Relaxed structures: CoPt3

In CoPt3, one Co atom in 8 was replaced by Na, Zr or Re. All runs used one cell of 32 atoms, in which the atoms and the lattice relaxed.

Na substituting for Co in CoPt3 (Pm-3m), 1 in 8, spin-polarized, relaxed in PBEsol:
{"group": "Pm-3m", "cell": {"a": 7.685}, "sites": [["Co", "1b", 0.5, 0.5, 0.5], ["Co", "3c", 0, 0.5, 0.5], ["Co", "3d", 0, 0, 0.5], ["Na", "1a", 0, 0, 0], ["Pt", "12i", 0, 0.2537, 0.2537], ["Pt", "12j", 0.2506, 0.2506, 0.5]]}

Na substituting for Co in CoPt3 (Pm-3m), 1 in 8, spin-polarized, relaxed in r2SCAN:
{"group": "Pm-3m", "cell": {"a": 7.757}, "sites": [["Co", "1b", 0.5, 0.5, 0.5], ["Co", "3c", 0, 0.5, 0.5], ["Co", "3d", 0, 0, 0.5], ["Na", "1a", 0, 0, 0], ["Pt", "12i", 0, 0.2534, 0.2534], ["Pt", "12j", 0.2506, 0.2506, 0.5]]}

Na substituting for Co in CoPt3 (Pm-3m), 1 in 8, spin-polarized, relaxed in HSE06:
{"group": "Pm-3m", "cell": {"a": 7.78}, "sites": [["Co", "1b", 0.5, 0.5, 0.5], ["Co", "3c", 0, 0.5, 0.5], ["Co", "3d", 0, 0, 0.5], ["Na", "1a", 0, 0, 0], ["Pt", "12i", 0, 0.2532, 0.2532], ["Pt", "12j", 0.2505, 0.2505, 0.5]]}

Zr substituting for Co in CoPt3 (Pm-3m), 1 in 8, spin-polarized, relaxed in PBEsol:
{"group": "Pm-3m", "cell": {"a": 7.71}, "sites": [["Co", "1b", 0.5, 0.5, 0.5], ["Co", "3c", 0, 0.5, 0.5], ["Co", "3d", 0, 0, 0.5], ["Pt", "12i", 0, 0.2538, 0.2538], ["Pt", "12j", 0.2511, 0.2511, 0.5], ["Zr", "1a", 0, 0, 0]]}

Zr substituting for Co in CoPt3 (Pm-3m), 1 in 8, spin-polarized, relaxed in r2SCAN:
{"group": "Pm-3m", "cell": {"a": 7.785}, "sites": [["Co", "1b", 0.5, 0.5, 0.5], ["Co", "3c", 0, 0.5, 0.5], ["Co", "3d", 0, 0, 0.5], ["Pt", "12i", 0, 0.2536, 0.2536], ["Pt", "12j", 0.2511, 0.2511, 0.5], ["Zr", "1a", 0, 0, 0]]}

Zr substituting for Co in CoPt3 (Pm-3m), 1 in 8, spin-polarized, relaxed in HSE06:
{"group": "Pm-3m", "cell": {"a": 7.801}, "sites": [["Co", "1b", 0.5, 0.5, 0.5], ["Co", "3c", 0, 0.5, 0.5], ["Co", "3d", 0, 0, 0.5], ["Pt", "12i", 0, 0.2529, 0.2529], ["Pt", "12j", 0.2507, 0.2507, 0.5], ["Zr", "1a", 0, 0, 0]]}

Re substituting for Co in CoPt3 (Pm-3m), 1 in 8, spin-polarized, relaxed in PBEsol:
{"group": "Pm-3m", "cell": {"a": 7.681}, "sites": [["Co", "1b", 0.5, 0.5, 0.5], ["Co", "3c", 0, 0.5, 0.5], ["Co", "3d", 0, 0, 0.5], ["Pt", "12i", 0, 0.2503, 0.2503], ["Pt", "12j", 0.2505, 0.2505, 0.5], ["Re", "1a", 0, 0, 0]]}

Re substituting for Co in CoPt3 (Pm-3m), 1 in 8, spin-polarized, relaxed in r2SCAN:
{"group": "Pm-3m", "cell": {"a": 7.756}, "sites": [["Co", "1b", 0.5, 0.5, 0.5], ["Co", "3c", 0, 0.5, 0.5], ["Co", "3d", 0, 0, 0.5], ["Pt", "12i", 0, 0.2492, 0.2492], ["Pt", "12j", 0.2504, 0.2504, 0.5], ["Re", "1a", 0, 0, 0]]}

Re substituting for Co in CoPt3 (Pm-3m), 1 in 8, spin-polarized, relaxed in HSE06 (doubtful):
{"group": "Pm-3m", "cell": {"a": 7.773}, "sites": [["Co", "1b", 0.5, 0.5, 0.5], ["Co", "3c", 0, 0.5, 0.5], ["Co", "3d", 0, 0, 0.5], ["Pt", "12i", 0, 0.2478, 0.2478], ["Pt", "12j", 0.2497, 0.2497, 0.5], ["Re", "1a", 0, 0, 0]]}
